Relaxed structures: SrZn2Al5

In SrZn2Al5, one Al atom in 20 (7-fold site) was replaced by Ga, Cd or Tl. All runs used one cell of 32 atoms, in which the atoms and the lattice relaxed.

SrZn2Al5 (Immm), relaxed in PBEsol:
{"group": "Immm", "cell": {"a": 4.176, "b": 7.277, "c": 9.945}, "sites": [["Al", "2d", 0, 0.5, 0], ["Al", "8l", 0, 0.1839, 0.3579], ["Sr", "2a", 0, 0, 0], ["Zn", "4j", 0, 0.5, 0.2534]]}

SrZn2Al5 (Immm), relaxed in HSE06:
{"group": "Immm", "cell": {"a": 4.231, "b": 7.315, "c": 10.103}, "sites": [["Al", "2d", 0, 0.5, 0], ["Al", "8l", 0, 0.1827, 0.3602], ["Sr", "2a", 0, 0, 0], ["Zn", "4j", 0, 0.5, 0.2536]]}

SrZn2Al5 (Immm), relaxed in HSE03:
{"group": "Immm", "cell": {"a": 4.233, "b": 7.321, "c": 10.114}, "sites": [["Al", "2d", 0, 0.5, 0], ["Al", "8l", 0, 0.1827, 0.3603], ["Sr", "2a", 0, 0, 0], ["Zn", "4j", 0, 0.5, 0.2536]]}

Ga substituting for Al (7-fold site) in SrZn2Al5 (Immm), 1 in 20, relaxed in r2SCAN:
32
Lattice="-8.4128 0 0 -4.2064 7.2646 -0.015 -4.2064 0.0202 -10.0147" pbc="T T T"
Sr -12.619 0.033 -10.007
Al -10.485 2.327 -8.642
Al -6.34 2.327 -8.642
Al -14.718 4.985 -8.592
Al -10.52 4.985 -8.592
Zn -10.501 0.04 -7.539
Zn -6.325 0.04 -7.539
Zn -12.619 3.606 -7.505
Zn -8.413 3.661 -7.491
Al -12.619 5.931 -6.452
Al -8.413 1.343 -6.425
Al -8.413 5.98 -6.44
Ga -4.206 1.359 -6.331
Sr -10.517 3.629 -5.024
Sr -6.308 3.629 -5.024
Al -14.71 7.258 -5.023
Al -10.528 7.258 -5.023
Al -8.413 1.332 -3.593
Al -12.619 5.936 -3.617
Al -8.413 5.935 -3.614
Al -4.206 1.325 -3.547
Zn -8.413 3.64 -2.535
Zn -4.206 3.645 -2.539
Zn -10.518 7.259 -2.496
Zn -6.307 7.259 -2.496
Al -6.306 2.307 -1.439
Al -2.107 2.307 -1.439
Al -10.519 4.964 -1.415
Al -6.307 4.964 -1.415
Al -8.413 3.632 -0.008
Al -4.206 3.652 -0.011
Sr -8.413 7.255 -0.023

Ga substituting for Al (7-fold site) in SrZn2Al5 (Immm), 1 in 20, relaxed in PBEsol:
32
Lattice="-8.3529 0 0 -4.1765 7.2624 -0.0146 -4.1765 0.0197 -9.9616" pbc="T T T"
Sr -12.529 0.031 -9.955
Al -10.413 2.316 -8.583
Al -6.293 2.316 -8.583
Al -14.612 4.99 -8.542
Al -10.446 4.99 -8.542
Zn -10.427 0.037 -7.506
Zn -6.279 0.037 -7.506
Zn -12.529 3.605 -7.456
Zn -8.353 3.659 -7.442
Al -8.353 1.351 -6.399
Al -12.529 5.92 -6.423
Al -8.353 5.968 -6.412
Ga -4.176 1.364 -6.314
Sr -10.442 3.629 -4.996
Sr -6.264 3.629 -4.996
Al -14.608 7.257 -4.996
Al -10.451 7.257 -4.996
Al -8.353 1.34 -3.569
Al -12.529 5.926 -3.591
Al -8.353 5.926 -3.589
Al -4.176 1.332 -3.527
Zn -8.353 3.639 -2.53
Zn -4.176 3.642 -2.534
Zn -10.445 7.26 -2.474
Zn -6.261 7.26 -2.474
Al -6.262 2.299 -1.433
Al -2.091 2.299 -1.433
Al -10.444 4.972 -1.415
Al -6.262 4.972 -1.415
Al -8.353 3.632 -0.007
Al -4.176 3.651 -0.01
Sr -8.353 7.253 -0.022

Ga substituting for Al (7-fold site) in SrZn2Al5 (Immm), 1 in 20, relaxed in HSE06:
32
Lattice="-8.4688 0 0 -4.2344 7.3014 -0.0154 -4.2344 0.0205 -10.1224" pbc="T T T"
Sr -12.703 0.032 -10.116
Al -10.557 2.339 -8.75
Al -6.381 2.339 -8.75
Al -14.817 5.008 -8.704
Al -10.59 5.008 -8.704
Zn -10.573 0.039 -7.63
Zn -6.365 0.039 -7.63
Zn -12.703 3.627 -7.575
Zn -8.469 3.677 -7.559
Al -8.469 1.348 -6.474
Al -12.703 5.963 -6.502
Al -8.469 6.005 -6.487
Ga -4.234 1.361 -6.401
Sr -10.587 3.65 -5.075
Sr -6.351 3.65 -5.075
Al -10.597 7.294 -5.076
Al -6.34 7.294 -5.076
Al -12.703 5.968 -3.673
Al -8.469 5.968 -3.669
Al -8.469 1.338 -3.648
Al -4.234 1.332 -3.608
Zn -8.469 3.658 -2.574
Zn -4.234 3.665 -2.577
Zn -10.588 7.297 -2.511
Zn -6.349 7.297 -2.511
Al -6.348 2.32 -1.436
Al -2.121 2.32 -1.436
Al -10.588 4.988 -1.413
Al -6.349 4.988 -1.413
Al -8.469 3.651 -0.009
Al -4.234 3.67 -0.01
Sr -8.469 7.293 -0.024

Ga substituting for Al (7-fold site) in SrZn2Al5 (Immm), 1 in 20, relaxed in HSE03:
32
Lattice="-8.4729 0 0 -4.2365 7.3087 -0.0162 -4.2365 0.0216 -10.1335" pbc="T T T"
Sr -12.709 0.033 -10.128
Al -10.562 2.343 -8.762
Al -6.384 2.343 -8.762
Al -14.824 5.015 -8.713
Al -10.595 5.015 -8.713
Zn -10.578 0.041 -7.639
Zn -6.368 0.041 -7.639
Zn -12.709 3.631 -7.585
Zn -8.473 3.68 -7.568
Al -8.473 1.35 -6.479
Al -12.709 5.969 -6.511
Al -8.473 6.012 -6.497
Ga -4.236 1.365 -6.406
Sr -10.592 3.654 -5.081
Sr -6.354 3.654 -5.081
Al -10.602 7.301 -5.082
Al -6.344 7.301 -5.082
Al -8.473 1.34 -3.652
Al -12.709 5.974 -3.679
Al -8.473 5.974 -3.676
Al -4.236 1.334 -3.609
Zn -8.473 3.663 -2.577
Zn -4.236 3.67 -2.58
Zn -10.594 7.303 -2.514
Zn -6.352 7.303 -2.514
Al -6.351 2.323 -1.439
Al -2.122 2.323 -1.439
Al -10.593 4.994 -1.414
Al -6.353 4.994 -1.414
Al -8.473 3.654 -0.01
Al -4.236 3.674 -0.01
Sr -8.473 7.3 -0.024

Cd substituting for Al (7-fold site) in SrZn2Al5 (Immm), 1 in 20, relaxed in r2SCAN:
32
Lattice="-8.4029 0 0 -4.2014 7.324 -0.0106 -4.2014 0.0142 -10.0143" pbc="T T T"
Sr -4.201 0.018 -10
Al -8.403 3.675 -10.017
Al -10.507 2.336 -8.597
Al -6.299 2.336 -8.597
Al -14.717 5.015 -8.613
Al -10.491 5.015 -8.613
Zn -14.674 7.319 -7.559
Zn -10.535 7.319 -7.559
Zn -8.403 3.665 -7.488
Zn -12.604 3.759 -7.539
Al -8.403 1.344 -6.433
Cd -4.201 1.418 -6.41
Al -12.604 6 -6.428
Al -8.403 5.991 -6.45
Sr -10.502 3.681 -5.011
Sr -6.304 3.681 -5.011
Al -10.523 7.289 -5.014
Al -6.283 7.289 -5.014
Al -8.403 1.338 -3.593
Al -12.604 5.982 -3.591
Al -8.403 5.984 -3.599
Al -4.201 1.335 -3.513
Zn -8.403 3.663 -2.54
Zn -4.201 3.674 -2.528
Zn -10.511 7.32 -2.485
Zn -6.295 7.32 -2.485
Al -6.296 2.322 -1.427
Al -2.107 2.322 -1.427
Al -10.507 5.001 -1.426
Al -6.299 5.001 -1.426
Al -8.403 3.658 -0.022
Sr -8.403 7.315 -0.015

Cd substituting for Al (7-fold site) in SrZn2Al5 (Immm), 1 in 20, relaxed in PBEsol:
32
Lattice="-8.3398 0 0 -4.1699 7.3225 -0.0148 -4.1699 0.0201 -9.9639" pbc="T T T"
Sr -4.17 0.023 -9.951
Al -14.607 5.027 -8.566
Al -10.412 5.027 -8.566
Al -10.428 2.332 -8.545
Al -6.252 2.332 -8.545
Zn -12.51 3.754 -7.49
Zn -14.562 7.324 -7.534
Zn -10.457 7.324 -7.534
Zn -8.34 3.669 -7.445
Al -8.34 1.358 -6.409
Cd -4.17 1.418 -6.383
Al -12.51 5.994 -6.401
Al -8.34 5.985 -6.424
Sr -10.423 3.685 -4.988
Sr -6.257 3.685 -4.988
Al -10.44 7.291 -4.994
Al -6.24 7.291 -4.994
Al -8.34 1.35 -3.572
Al -12.51 5.974 -3.566
Al -8.34 5.975 -3.574
Al -4.17 1.344 -3.5
Zn -8.34 3.663 -2.539
Zn -4.17 3.671 -2.528
Zn -10.433 7.322 -2.469
Zn -6.247 7.322 -2.469
Al -6.25 2.315 -1.425
Al -2.09 2.315 -1.425
Al -10.427 5.011 -1.432
Al -6.253 5.011 -1.432
Al -8.34 3.659 -0.024
Al -4.17 3.66 -0.007
Sr -8.34 7.317 -0.021

Cd substituting for Al (7-fold site) in SrZn2Al5 (Immm), 1 in 20, relaxed in HSE06:
32
Lattice="-8.4584 0 0 -4.2292 7.3617 -0.0128 -4.2292 0.0172 -10.1151" pbc="T T T"
Sr -4.229 0.018 -10.103
Al -8.458 3.695 -10.118
Al -10.58 2.352 -8.692
Al -6.337 2.352 -8.692
Al -14.817 5.041 -8.722
Al -10.558 5.041 -8.722
Zn -8.458 3.685 -7.554
Zn -12.688 3.787 -7.605
Zn -14.775 7.355 -7.647
Zn -10.6 7.355 -7.647
Al -8.458 1.352 -6.486
Cd -4.229 1.424 -6.487
Al -12.688 6.038 -6.474
Al -8.458 6.02 -6.495
Sr -10.571 3.705 -5.06
Sr -6.346 3.705 -5.06
Al -10.589 7.33 -5.066
Al -6.327 7.33 -5.066
Al -8.458 1.345 -3.647
Al -4.229 1.342 -3.57
Al -12.688 6.017 -3.64
Al -8.458 6.018 -3.647
Zn -8.458 3.681 -2.575
Zn -4.229 3.693 -2.564
Zn -10.581 7.359 -2.502
Zn -6.336 7.359 -2.502
Al -6.336 2.335 -1.422
Al -2.122 2.335 -1.422
Al -10.575 5.025 -1.431
Al -6.341 5.025 -1.431
Al -8.458 3.676 -0.023
Sr -8.458 7.353 -0.017

Cd substituting for Al (7-fold site) in SrZn2Al5 (Immm), 1 in 20, relaxed in HSE03:
32
Lattice="-8.4679 0 0 -4.2339 7.3685 -0.013 -4.2339 0.0175 -10.1213" pbc="T T T"
Sr -4.234 0.018 -10.109
Al -8.468 3.698 -10.125
Al -10.592 2.354 -8.698
Al -6.344 2.354 -8.698
Al -14.835 5.046 -8.727
Al -10.569 5.046 -8.727
Zn -14.791 7.363 -7.651
Zn -10.612 7.363 -7.651
Zn -8.468 3.688 -7.558
Zn -12.702 3.793 -7.61
Al -8.468 1.353 -6.489
Cd -4.234 1.428 -6.491
Al -12.702 6.045 -6.475
Al -8.468 6.026 -6.499
Sr -10.583 3.708 -5.063
Sr -6.353 3.708 -5.063
Al -10.601 7.336 -5.069
Al -6.334 7.336 -5.069
Al -8.468 6.024 -3.651
Al -8.468 1.346 -3.65
Al -4.234 1.342 -3.572
Al -12.702 6.022 -3.642
Zn -8.468 3.685 -2.577
Zn -4.234 3.696 -2.566
Zn -10.593 7.366 -2.504
Zn -6.343 7.366 -2.504
Al -6.343 2.337 -1.424
Al -2.125 2.337 -1.424
Al -10.587 5.03 -1.431
Al -6.349 5.03 -1.431
Al -8.468 3.679 -0.023
Sr -8.468 7.359 -0.017

Tl substituting for Al (7-fold site) in SrZn2Al5 (Immm), 1 in 20, relaxed in r2SCAN:
32
Lattice="-8.4558 0 0 -4.2279 7.3142 -0.0182 -4.2279 0.0244 -10.0782" pbc="T T T"
Sr -12.684 0.037 -10.067
Al -10.533 2.342 -8.718
Al -6.379 2.342 -8.718
Al -14.835 5.017 -8.686
Al -10.532 5.017 -8.686
Zn -12.684 3.828 -7.646
Zn -14.74 7.325 -7.623
Zn -10.627 7.325 -7.623
Zn -8.456 3.659 -7.542
Al -8.456 1.351 -6.456
Al -8.456 5.981 -6.491
Tl -4.228 1.481 -6.387
Al -12.684 6.002 -6.435
Sr -10.555 3.687 -5.034
Sr -6.356 3.687 -5.034
Al -10.617 7.255 -5.043
Al -6.294 7.255 -5.043
Al -8.456 1.337 -3.617
Al -12.684 5.974 -3.611
Al -8.456 5.982 -3.647
Al -4.228 1.321 -3.434
Zn -8.456 3.667 -2.563
Zn -4.228 3.68 -2.549
Zn -10.581 7.301 -2.506
Zn -6.331 7.301 -2.506
Al -6.333 2.317 -1.452
Al -2.123 2.317 -1.452
Al -10.58 4.989 -1.43
Al -6.332 4.989 -1.43
Al -8.456 3.632 -0.042
Al -4.228 3.662 -0.016
Sr -8.456 7.273 -0.031

Tl substituting for Al (7-fold site) in SrZn2Al5 (Immm), 1 in 20, relaxed in PBEsol:
32
Lattice="-8.3899 0 0 -4.1949 7.3163 -0.0199 -4.1949 0.027 -10.0203" pbc="T T T"
Sr -12.585 0.038 -10.009
Al -10.453 2.336 -8.655
Al -6.326 2.336 -8.655
Al -14.718 5.03 -8.631
Al -10.451 5.03 -8.631
Zn -12.585 3.824 -7.595
Zn -14.622 7.33 -7.589
Zn -10.548 7.33 -7.589
Zn -8.39 3.66 -7.492
Al -8.39 5.974 -6.464
Al -8.39 1.363 -6.424
Tl -4.195 1.482 -6.357
Al -12.585 5.996 -6.407
Sr -10.473 3.694 -5.006
Sr -6.307 3.694 -5.006
Al -10.528 7.253 -5.016
Al -6.251 7.253 -5.016
Al -8.39 1.349 -3.593
Al -12.585 5.968 -3.582
Al -8.39 5.975 -3.617
Al -4.195 1.326 -3.416
Zn -8.39 3.669 -2.559
Zn -4.195 3.678 -2.547
Zn -10.503 7.308 -2.485
Zn -6.276 7.308 -2.485
Al -6.287 2.313 -1.448
Al -2.103 2.313 -1.448
Al -10.495 5.002 -1.433
Al -6.284 5.002 -1.433
Al -8.39 3.637 -0.043
Al -4.195 3.664 -0.018
Sr -8.39 7.281 -0.036

Tl substituting for Al (7-fold site) in SrZn2Al5 (Immm), 1 in 20, relaxed in HSE06:
32
Lattice="-8.5078 0 0 -4.2539 7.3462 -0.0185 -4.2539 0.0248 -10.19" pbc="T T T"
Sr -12.762 0.036 -10.18
Al -10.603 2.352 -8.826
Al -6.413 2.352 -8.826
Al -14.931 5.037 -8.805
Al -10.593 5.037 -8.805
Zn -12.762 3.847 -7.717
Zn -14.832 7.354 -7.719
Zn -10.691 7.354 -7.719
Zn -8.508 3.672 -7.612
Al -8.508 1.356 -6.506
Tl -4.254 1.477 -6.471
Al -12.762 6.031 -6.48
Al -8.508 6.002 -6.537
Sr -10.621 3.705 -5.086
Sr -6.394 3.705 -5.086
Al -10.677 7.291 -5.098
Al -6.338 7.291 -5.098
Al -8.508 1.344 -3.673
Al -12.762 6.003 -3.665
Al -8.508 6.012 -3.704
Al -4.254 1.327 -3.506
Zn -8.508 3.685 -2.599
Zn -4.254 3.695 -2.588
Zn -10.648 7.334 -2.523
Zn -6.368 7.334 -2.523
Al -6.371 2.329 -1.449
Al -2.136 2.329 -1.449
Al -10.645 5.01 -1.431
Al -6.371 5.01 -1.431
Al -8.508 3.653 -0.04
Al -4.254 3.675 -0.015
Sr -8.508 7.31 -0.037

Tl substituting for Al (7-fold site) in SrZn2Al5 (Immm), 1 in 20, relaxed in HSE03:
32
Lattice="-8.5127 0 0 -4.2564 7.354 -0.019 -4.2564 0.0255 -10.2015" pbc="T T T"
Sr -12.769 0.037 -10.192
Al -10.609 2.355 -8.838
Al -6.416 2.355 -8.838
Al -14.941 5.043 -8.816
Al -10.597 5.043 -8.816
Zn -12.769 3.855 -7.728
Zn -14.84 7.362 -7.728
Zn -10.698 7.362 -7.728
Zn -8.513 3.674 -7.62
Al -8.513 1.358 -6.511
Tl -4.256 1.482 -6.478
Al -12.769 6.038 -6.486
Al -8.513 6.009 -6.547
Sr -10.627 3.71 -5.091
Sr -6.398 3.71 -5.091
Al -10.683 7.299 -5.104
Al -6.343 7.299 -5.104
Al -8.513 1.347 -3.677
Al -12.769 6.01 -3.669
Al -8.513 6.018 -3.711
Al -4.256 1.328 -3.507
Zn -8.513 3.69 -2.603
Zn -4.256 3.7 -2.591
Zn -10.655 7.341 -2.526
Zn -6.371 7.341 -2.526
Al -6.375 2.331 -1.451
Al -2.138 2.331 -1.451
Al -10.651 5.015 -1.432
Al -6.375 5.015 -1.432
Al -8.513 3.655 -0.042
Al -4.256 3.678 -0.015
Sr -8.513 7.317 -0.037
